Tetragonal Ba2VSi2O8 from first principles

The starting structure is Materials Project mp-19179.

VASP relaxed the atoms and the lattice in PBE+U, with PBE PAW potentials (O, Si, V_pv, Ba_sv_GW), a 520 eV cutoff, Gaussian smearing of 0.05 eV, U = 3.25 eV on V d and 3×3×4 k-points along the computed cell's own vectors. r2SCAN was run once at that geometry, with no U, from the same starting spins. The spins are collinear and spin–orbit coupling is left out, so no moment has an orbital part. An atom's moment is the part within a sphere round it, so the atoms' moments needn't add up to the cell's. In a test, such moments on V to Ni lay typically 0.2 to 0.4 μB from measured ordered moments. In a test, a search of spin orders like the one below ended with antiparallel spins for three in four known antiferromagnets, and with parallel ones for seven in eight ferromagnets.

Computing times, on virtual CPUs of a shared server
Method | k-points | Work | Runs | Total CPU time
PBE+U (VASP) | 3×3×4 | 1 cell of 26 atoms, relaxed | 3 | 47 min
r2SCAN (VASP) | 3×3×4 | 1 cell of 26 atoms, fixed geometry | 1 | 45 min
A total includes any relaxation, mostly from another method's geometry, and further runs for band edges, spin states, other properties or references, whose cells and meshes can differ.

The PBE+U formation energy is against the pure elements, each relaxed by the same method but with no U on V. It includes the fitted corrections of Wang et al. (2021) that the Materials Project uses: −0.687 eV for each O and −1.700 eV for each V. In a test on known compounds, such values lay typically 0.05 eV per atom from measured enthalpies, and over 0.18 in one case of ten. It doesn't show whether the crystal is stable against other compounds.

Property | Method and value
Net spin moment of the 26-atom cell | PBE+U gives 2.00 μB, r2SCAN gives 2.01 μB
Formation energy | PBE+U gives −3.230 eV/atom
Volume | PBE+U gives 15.06 Å³ per atom

In PBE+U the state given has parallel spins, and a gap at the computed k-points. Its spins started with sizes of 3 μB on V. The crystal was first relaxed from a start with parallel spins, and one other pattern of signs was then tried at that geometry. The first state is the one given. The other had antiparallel spins that cancel, and lay within 1 meV per atom of V of it, above or below. So small a difference leaves the true order open. The relaxation kept the symmetry of the atoms and their starting spins. Any distortions of under 0.02 Å were then averaged out.

The crystal is tetragonal (P4bm). Its 26-atom cell in extended XYZ format, in Å:
26
Lattice="8.5924 0 0 0 8.5924 0 0 0 5.3019" pbc="T T T"
O 4.296 4.296 1.188
O 0 0 1.188
O 6.82 0.667 3.468
O 1.773 7.925 3.468
O 7.925 6.82 3.468
O 0.667 1.773 3.468
O 3.629 6.069 3.468
O 6.069 4.963 3.468
O 2.524 3.629 3.468
O 4.963 2.524 3.468
O 4.296 0 3.353
O 0 4.296 3.353
O 5.407 1.111 1.145
O 1.111 3.185 1.145
O 7.481 5.407 1.145
O 3.185 7.481 1.145
Si 3.183 7.48 2.755
Si 7.48 5.409 2.755
Si 1.113 3.183 2.755
Si 5.409 1.113 2.755
V 4.296 4.296 2.857
V 0 0 2.857
Ba 1.478 5.774 5.274
Ba 5.774 7.115 5.274
Ba 2.818 1.478 5.274
Ba 7.115 2.818 5.274

Spin moments in μB, in the same order of atoms:
PBE+U: −0.09 −0.09 0.00 0.00 0.00 0.00 0.00 0.00 0.00 0.00 0.00 0.00 0.00 0.00 0.00 0.00 0.00 0.00 0.00 0.00 1.04 1.04 0.00 0.00 0.00 0.00
r2SCAN: −0.11 −0.11 0.01 0.01 0.01 0.01 0.01 0.01 0.01 0.01 0.00 0.00 0.00 0.00 0.00 0.00 0.00 0.00 0.00 0.00 1.02 1.02 0.00 0.00 0.00 0.00

The measured lattice constant a is 8.483 Å (Crystallography Open Database entry 8103812, 2003), while PBE+U gives 8.592 Å. The measured lattice constant c is 5.25 Å (Crystallography Open Database entry 8103812, 2003), while PBE+U gives 5.302 Å.